Relaxed structures: Ga3AlB4N8

The amount of C in Ga3AlB4N8 was varied, by putting it in place of one N atom (site 2 of 8) in cells of 32 and 16 atoms. In each cell the atoms and the lattice relaxed.

Ga3AlB4N8 (Pm), relaxed in rev-vdW-DF2 (VASP):
{"group": "Pm", "cell": {"a": 4.469, "b": 2.72, "c": 11.629, "beta": 96.58}, "sites": [["Al", "1b", 0.5392, 0.5, 0.8349], ["B", "1a", 0.0354, 0, 0.3559], ["B", "1a", 0.0925, 0, 0.9366], ["B", "1a", 0.2389, 0, 0.1523], ["B", "1b", 0.5275, 0.5, 0.3269], ["Ga", "1a", 0.555, 0, 0.5566], ["Ga", "1b", 0.0657, 0.5, 0.7035], ["Ga", "1b", 0.6726, 0.5, 0.0606], ["N", "1a", 0.3816, 0, 0.3769], ["N", "1a", 0.3927, 0, 0.7155], ["N", "1a", 0.4402, 0, 0.9487], ["N", "1a", 0.9857, 0, 0.066], ["N", "1b", 0.3907, 0.5, 0.1895], ["N", "1b", 0.8357, 0.5, 0.5662], ["N", "1b", 0.8795, 0.5, 0.34], ["N", "1b", 0.9671, 0.5, 0.8699]]}

Ga3AlB4N8 (Pm), relaxed in HSE06+D3(BJ) (VASP):
{"group": "Pm", "cell": {"a": 4.422, "b": 2.692, "c": 11.446, "beta": 96.29}, "sites": [["Al", "1b", 0.5386, 0.5, 0.8347], ["B", "1a", 0.0341, 0, 0.3569], ["B", "1a", 0.0921, 0, 0.9365], ["B", "1a", 0.2405, 0, 0.1516], ["B", "1b", 0.5262, 0.5, 0.327], ["Ga", "1a", 0.5568, 0, 0.5562], ["Ga", "1b", 0.0681, 0.5, 0.7031], ["Ga", "1b", 0.6737, 0.5, 0.0605], ["N", "1a", 0.3808, 0, 0.3783], ["N", "1a", 0.3918, 0, 0.7149], ["N", "1a", 0.4412, 0, 0.9492], ["N", "1a", 0.984, 0, 0.0663], ["N", "1b", 0.3916, 0.5, 0.189], ["N", "1b", 0.834, 0.5, 0.5674], ["N", "1b", 0.8788, 0.5, 0.3394], ["N", "1b", 0.9676, 0.5, 0.869]]}

C substituting for N (site 2 of 8) in Ga3AlB4N8 (Pm), 6.25% C, spin-polarized, relaxed in r2SCAN+D3(BJ) (VASP):
32
Lattice="4.4049 2.678 -0.5564 4.4049 -2.678 -0.5564 -2.68 0 -11.3689" pbc="T T T"
N 3.81 0.002 -11.596
B 2.307 -0.002 -11.271
N -0.595 -0.002 -11.04
B -2.098 0.002 -10.715
N 1.934 -1.339 -10.46
N 1.93 1.339 -10.432
Al 0.147 -1.339 -9.814
Al 0.138 1.339 -9.814
N 4.236 0.007 -8.95
Ga 2.804 -1.339 -8.659
Ga 2.817 1.339 -8.626
N -0.169 -0.007 -8.393
Ga 5.291 0.03 -7.175
C 2.348 -1.339 -6.86
N 2.149 1.339 -6.935
Ga 0.886 -0.03 -6.619
N 5.062 -0.001 -5.032
B 3.595 -0.002 -4.603
N 0.658 0.001 -4.475
N 2.957 -1.339 -4.296
N 2.946 1.339 -4.349
B 1.436 -1.339 -3.98
B -0.81 0.002 -4.046
B 1.435 1.339 -3.997
N 5.623 -1.339 -2.911
N 5.613 1.339 -2.91
B 5.045 -0.001 -2.407
B 0.64 0.001 -1.85
N 8.567 -0.001 -1.856
N 4.163 0.001 -1.299
Ga 2.797 -1.339 -1.056
Ga 2.796 1.339 -1.055

C substituting for N (site 2 of 8) in Ga3AlB4N8 (Pm), 6.25% C, spin-polarized, relaxed in rev-vdW-DF2 (VASP):
32
Lattice="4.4248 2.691 -0.5537 4.4248 -2.691 -0.5537 -2.7103 0 -11.4579" pbc="T T T"
N 3.808 0.002 -11.679
B 2.3 -0.001 -11.355
N -0.617 -0.002 -11.125
B -2.125 0.001 -10.802
N 1.93 -1.346 -10.546
N 1.926 1.346 -10.517
Al 0.137 -1.346 -9.891
Al 0.126 1.346 -9.891
N 4.245 0.006 -9.014
Ga 2.79 -1.346 -8.721
Ga 2.808 1.346 -8.689
N -0.179 -0.006 -8.46
Ga 5.293 0.025 -7.219
N 2.168 1.346 -6.969
C 2.353 -1.346 -6.898
Ga 0.868 -0.025 -6.665
N 5.081 -0.001 -5.044
B 3.608 -0.001 -4.62
N 0.656 0.001 -4.49
N 2.953 1.346 -4.373
N 2.96 -1.346 -4.334
B -0.817 0.001 -4.067
B 1.435 -1.346 -4.005
B 1.435 1.346 -4.017
N 5.639 -1.346 -2.93
N 5.632 1.346 -2.93
B 5.063 0 -2.425
B 0.638 0 -1.871
N 8.613 -0.002 -1.854
N 4.188 0.002 -1.3
Ga 2.808 -1.346 -1.063
Ga 2.806 1.346 -1.063
